Computed properties of Al5N2PAs2 (Cm)

This crystal was built from B5N2PAs2 (Cm; itself made from BAs by substitution) by replacing B by Al.

Method
The geometry is from r2SCAN (our DFT code, 500 eV cutoff) under symmetry constraints. Single-point runs followed with the hybrid HSE06 (VASP). Values from PBEsol (our DFT code) and the hybrid HISS+SOC (our DFT code) follow a separate relaxation.

Computing times, on virtual CPUs of a shared AMD EPYC server
Method | k-points | One run
r2SCAN (our DFT code) | 7×7×7 | 2.4 min on 1 CPU
PBEsol (our DFT code) | 7×7×7 | 90 s on 1 CPU
TASK (VASP) | 7×7×7 | not given
r2SCAN+SOC (our DFT code) | 7×7×7 | 2.7 min on 2 CPUs
HSE06 (VASP) | 4×4×4 | not given
HISS+SOC (our DFT code) | 4×4×4 | 5.1 min on 6 CPUs
One run is the wall time to compute the 10-atom cell from scratch, at fixed geometry with those k-points, plus any analysis of its bands, orbitals and charges, which differs between methods. Semilocal runs correct the energies, forces and stresses of HISS+SOC (our DFT code) for a coarse k-mesh, and a single run's time leaves them out.

The formation energy's elemental references include orthorhombic P. HISS is a doubly range-separated hybrid on PBE, with exact exchange only at middle range.

Properties
Property | r2SCAN | HSE06 | PBEsol | HISS+SOC
Band gap (eV) | 1.03 | 1.39 | 0.52 | 1.67
Formation energy (eV/atom) | −0.763 | n/a | −0.628 | n/a
Volume per atom (Å³) | 16.39 | n/a | 16.31 | 16.15
Harmonic-mean hole mass (m_e) | 0.45 | n/a | 0.42 | 0.43
Highest TO phonon at Γ (cm⁻¹) | 645 | n/a | 632 | n/a

In r2SCAN the gap is nearly direct; the valence edge is mainly As p. The cohesive energies that follow leave out zero-point motion and spin-orbit coupling. Auxiliary-field quantum Monte Carlo (AFQMC, in our DFT code with VASP) gives a cohesive energy of 4.49 ± 0.06 eV/atom at the r2SCAN geometry, while PBEsol gives 4.69, r2SCAN gives 4.43, Hartree-Fock gives 2.61 and the RPA on Hartree-Fock's orbitals gives 4.08.

Stability
At 0 K, r2SCAN finds no imaginary vibration at the zone centre.

Structure
{"space_group": "Cm (No. 8)", "abc_angstrom": [11.873, 3.604, 8.901], "angles": [90, 120.59, 90], "sites": [["Al", "2a", 0.8433, 0, 0.496], ["Al", "2a", 0.3502, 0, 0.785], ["Al", "2a", 0.0092, 0, 0.2502], ["Al", "2a", 0.5946, 0, 0.691], ["Al", "2a", 0.2027, 0, 0.0168], ["N", "2a", 0.1839, 0, 0.7911], ["N", "2a", 0.4104, 0, 0.6101], ["P", "2a", 0.8006, 0, 0.2037], ["As", "2a", 0.9816, 0, 0.965], ["As", "2a", 0.6236, 0, 0.4411]]}